Computed properties of YZnSn (Imma)

YZnSn was derived from YZnPb (Imma; itself made from ScAl2 by substitution) by replacing Pb by Sn.

Method
Quantum ESPRESSO relaxed the cell in PBE, with SPMS 1.0 norm-conserving PBE pseudopotentials, cutoffs of 60 Ry for the orbitals and 240 Ry for the density, and Gaussian smearing of 0.1 eV. That geometry also served for r2SCAN (VASP). A copy was also relaxed with the machine-learned potential PET-OMat-S.

Computing times, on virtual CPUs of a shared server
Method | k-points | One run
PBE (Quantum ESPRESSO) | 8×8×8 | 2.8 min on 8 CPUs
r2SCAN (VASP) | 8×8×8 | not given
PET-OMat-S | n/a | under 1 s on 1 CPU
One run is the wall time to compute the 6-atom cell from scratch, at fixed geometry with those k-points, plus any analysis of its bands, orbitals and charges, which differs between methods.

A machine-learned potential finds that this structure, once disturbed, distorts and gains at least 10 meV per atom. The density of states is a broadened average over interpolated bands, and can be 20% or more from the value at the Fermi level itself.

Structure
The crystal is orthorhombic (Imma). Its primitive cell in extended XYZ format, in Å:
6
Lattice="-2.7565 3.0273 4.0659 2.7565 -3.0273 4.0659 2.7565 3.0273 -4.0659" pbc="T T T"
Zn 1.378 1.514 -2.033
Zn 1.378 -1.514 2.033
Y 0 1.514 0.953
Y 2.756 1.514 3.113
Sn 0 0 4.066
Sn 2.756 0 0

Properties
Property | Method and value
Formation energy (eV/atom) | PBE gives −0.434, PET-OMat-S gives −0.441
Volume per atom (Å³) | PBE gives 22.62, PET-OMat-S gives 22.73
Bulk modulus (GPa) | PET-OMat-S gives 60
Density of states at E_F (states/eV per atom) | PBE gives 0.59, r2SCAN gives 0.51
Highest phonon at Γ (cm⁻¹) | PET-OMat-S gives 204

It has no band gap in PBE.

Stability
At 0 K, local-orbital PBEsol in the program SIESTA finds no imaginary vibration at the zone centre, though PET-OMat-S finds it unstable, with imaginary vibration at the zone centre (down to 40i cm⁻¹).